Relaxed structures: La3AgGeS7

In La3AgGeS7, every Ge atom was replaced by Si or Sn. Each began in the structure of La3AgGeS7, and the atoms and the lattice relaxed within its symmetry.

La3AgSiS7 (P63), relaxed in r2SCAN (VASP):
{"group": "P6_3", "cell": {"a": 10.485, "c": 5.816}, "sites": [["Ag", "2a", 0, 0, 0.4171], ["La", "6c", 0.1212, 0.3596, 0.954], ["S", "2b", "1/3", "2/3", 0.1813], ["S", "6c", 0.087, 0.2637, 0.4415], ["S", "6c", 0.1193, 0.5932, 0.6834], ["Si", "2b", "1/3", "2/3", 0.5426]]}

La3AgSnS7 (P63), relaxed in PBE (VASP):
{"group": "P6_3", "cell": {"a": 10.485, "c": 6.068}, "sites": [["Ag", "2a", 0, 0, 0.3947], ["La", "6c", 0.1306, 0.3585, 0.9597], ["S", "2b", "1/3", "2/3", 0.1455], ["S", "6c", 0.0941, 0.5789, 0.7078], ["S", "6c", 0.1004, 0.2671, 0.4324], ["Sn", "2b", "1/3", "2/3", 0.5372]]}

La3AgSnS7 (P63), held on the lattice of La3AgGeS7, relaxed in r2SCAN (VASP):
{"group": "P6_3", "cell": {"a": 10.489, "c": 5.875}, "sites": [["Ag", "2a", 0, 0, 0.4098], ["La", "6c", 0.1284, 0.3586, 0.9554], ["S", "2b", "1/3", "2/3", 0.1387], ["S", "6c", 0.0946, 0.5798, 0.7016], ["S", "6c", 0.0974, 0.2659, 0.4406], ["Sn", "2b", "1/3", "2/3", 0.5361]]}

La3AgSnS7 (P63), held on the lattice of La3AgGeS7, relaxed in PBE (VASP):
{"group": "P6_3", "cell": {"a": 10.497, "c": 5.898}, "sites": [["Ag", "2a", 0, 0, 0.41], ["La", "6c", 0.1282, 0.3581, 0.9549], ["S", "2b", "1/3", "2/3", 0.1352], ["S", "6c", 0.0935, 0.58, 0.7041], ["S", "6c", 0.0975, 0.2666, 0.4401], ["Sn", "2b", "1/3", "2/3", 0.535]]}
